Trigonal CrTiSi2C4 from first principles

CrTiSi2C4 was derived from WTiSi2C4 (P3m1; itself made from SiC by substitution) by replacing W by Cr.

The geometry is from r2SCAN (our DFT code, 500 eV cutoff) under symmetry constraints. Values from PBEsol (our DFT code) and the machine-learned potential MACE-MPA-0 follow a separate relaxation.

Computing times, on virtual CPUs of a shared AMD EPYC server
Method | k-points | One run
r2SCAN (our DFT code) | 15×15×4 | 1.8 min on 1 CPU
PBEsol (our DFT code) | 15×15×4 | 66 s on 1 CPU
r2SCAN+SOC (VASP) | 15×15×4 | not given
r2SCAN (our DFT code, second run) | 15×15×4 | 86 s on 1 CPU
HSE06 (our DFT code) | 12×12×3 | 83 s on 6 CPUs
MACE-MPA-0 | n/a | under 1 s on 1 CPU
PBEsol+DMFT (w2dynamics) | 16×16×4 | not given
One run is the wall time to compute the 8-atom cell from scratch, at fixed geometry with those k-points, plus any analysis of its bands, orbitals and charges, which differs between methods. DMFT's k-points and times are for primitive cells, which can have fewer atoms, and one run covers its bands and all the iterations of its loop.

r2SCAN tends to overstate a metal's moments. The formation energy's elemental references include diamond-cubic C. The density of states is a broadened average over interpolated bands, and can be 20% or more from the value at the Fermi level itself. Bulk CrTiSi2C4 was computed with parallel spins. At its relaxed geometry under PBEsol, the lower of two antiparallel starts ends within 15 meV per magnetic atom, so the true order is left open. That test may not hold for r2SCAN, which finds much larger moments.

The crystal is trigonal (P3m1). Its primitive cell in POSCAR format:
CrTiSi2C4
1.0
3.1592 0 0
-1.5796 2.7359 0
0 0 10.4045
C Si Ti Cr
4 2 1 1
Direct
0 0 0.7389
0.6667 0.3333 0.2651
0.3333 0.6667 0.5015
0.3333 0.6667 0.9896
0.6667 0.3333 0.4446
0.3333 0.6667 0.6871
0.3333 0.6667 0.192
0 0 0.9332

At 0 K, r2SCAN finds no imaginary vibration at the zone centre.

Property | r2SCAN | PBEsol | MACE-MPA-0
Formation energy (eV/atom) | −0.099 | 0.039 | 0.002
Spin moment per atom (μB) | 0.25 | 0.22 | n/a
Volume per atom (Å³) | 11.24 | 11.05 | 11.15
Bulk modulus (GPa) | n/a | 197 | 155
Density of states at E_F (states/eV per atom) | 0.11 | 0.29 | n/a
Shear modulus (GPa) | n/a | 58 | 79

It has no band gap in r2SCAN, and the states at the Fermi level are mainly Cr d, Ti d and C p. Dynamical mean-field theory (PBEsol+DMFT in w2dynamics; U = 4.5 eV and J = 0.7 eV on Cr d; U = 3.7 eV and J = 0.57 eV on Ti d) describes the paramagnet at 600 K. Such results depend on U and J. The paramagnet is a bad metal, in which d electrons of Cr scatter too strongly to form quasiparticles, so it has no mass enhancement. It has unscreened d moments of up to 1.4 μB.